Crystal record: Ta4MoC5 (R-3m)

This crystal was derived from Ta4WC5 (R-3m) by replacing W by Mo.

VASP relaxed the cell in PBEsol, with PBE PAW potentials (C, Mo_sv, Ta_pv), a 520 eV cutoff, Gaussian smearing of 0.1 eV. A copy was also relaxed with the machine-learned potential PET-MAD-S 1.6.

Computing times, on virtual CPUs of a shared server
Method | k-points | One run
PBEsol (VASP) | 11×11×11 | 3.7 min on 4 CPUs
SCAN (VASP) | 11×11×11 | 11 min on 6 CPUs
PET-MAD-S 1.6 | n/a | under 1 s on 1 CPU
One run is the wall time to compute the 10-atom cell from scratch, at fixed geometry with those k-points, plus any analysis of its bands, orbitals and charges, which differs between methods.

A machine-learned potential finds that this structure, once disturbed, distorts and gains at least 7 meV per atom. The density of states is a broadened average over interpolated bands, and can be 20% or more from the value at the Fermi level itself. The formation energy's elemental references include diamond-cubic C. The k-mesh alone can make changes of about 3% in the density of states, so its trend here is hardly resolved.

Method | Formation energy (eV/atom) | Volume per atom (Å³) | Bulk modulus (GPa) | Density of states at E_F (states/eV per atom)
PBEsol | −0.517 | 10.81 | n/a | 0.36
PET-MAD-S 1.6 | −0.569 | 10.95 | 264 | n/a

It has no band gap in PBEsol, and the states at the Fermi level are mainly Ta d and Mo d.

At 0 K, PET-MAD-S 1.6 finds it unstable, with imaginary vibration in a supercell of 40 atoms (down to 218i cm⁻¹).

The crystal is trigonal, R-3m (No. 166, hexagonal axes), with a = 3.130 Å, c = 38.228 Å. Its sites are C 6c (0, 0, 0.4008), 3a (0, 0, 0), 6c (0, 0, 0.1992); Ta 6c (0, 0, 0.1011), 6c (0, 0, 0.2998); Mo 3b (0, 0, 1/2).